Crystal record: SrMgZnN2 (I4mm)

This crystal was derived from SrCaZnN2 (I4mm) by replacing Ca by Mg.

Method
VASP relaxed the cell in HSE06, with PBE PAW potentials (N, Mg, Zn, Sr_sv), a 520 eV cutoff, Gaussian smearing of 0.1 eV, 25% exact exchange screened at 0.2 1/Å, and energies, forces and stresses corrected to twice the k-points along each axis by r2SCAN's change. A copy was also relaxed with r2SCAN (VASP) and the machine-learned potential SevenNet-l3i5.

Computing times, on virtual CPUs of a shared Intel Xeon server
Method | k-points | One run
HSE06 (VASP) | 4×4×4 | 5.7 min on 4 CPUs
r2SCAN (VASP) | 10×10×10 | 4.6 min on 1 CPU
MS1 (VASP) | 10×10×10 | 4.2 min on 2 CPUs
SevenNet-l3i5 | n/a | under 1 s on 1 CPU
One run is the wall time to compute the 5-atom cell from scratch, at fixed geometry with those k-points, plus any analysis of its bands, orbitals and charges, which differs between methods. Semilocal runs correct the energies, forces and stresses of HSE06 (VASP) for a coarse k-mesh, and a single run's time leaves them out.

A machine-learned potential finds that this structure, once disturbed, distorts and gains at least 87 meV per atom. The HSE06 k-mesh is coarse, which can put its gap about 0.05 eV off.

Structure
Tetragonal, I4mm (No. 107), with a = 3.621 Å, c = 12.392 Å
N 2a (0, 0, 0.4928), 2a (0, 0, 0.1980)
Mg 2a (0, 0, 0.6654)
Zn 2a (0, 0, 0.3446)
Sr 2a (0, 0, 0.0036)

Stability
At 0 K, PBEsol in the program Quantum ESPRESSO finds it unstable, with imaginary vibration at the zone centre (down to 178i cm⁻¹).

Properties
Band gap (eV): HSE06 gives 0.87, r2SCAN gives 0.35
Formation energy (eV/atom): HSE06 gives −0.301, r2SCAN gives −0.469, SevenNet-l3i5 gives −0.373
Volume per atom (Å³): HSE06 gives 16.25, r2SCAN gives 16.24, SevenNet-l3i5 gives 16.41
Highest phonon at Γ (cm⁻¹): SevenNet-l3i5 gives 690

In HSE06 the valence edge is mainly N p; the conduction edge is mainly N s, Zn d and Mg s. Local-orbital PBEsol in the program SIESTA disagrees on the band gap, giving 0.00 eV. PBEsol in the program Quantum ESPRESSO disagrees on the band gap, giving 0.04 eV.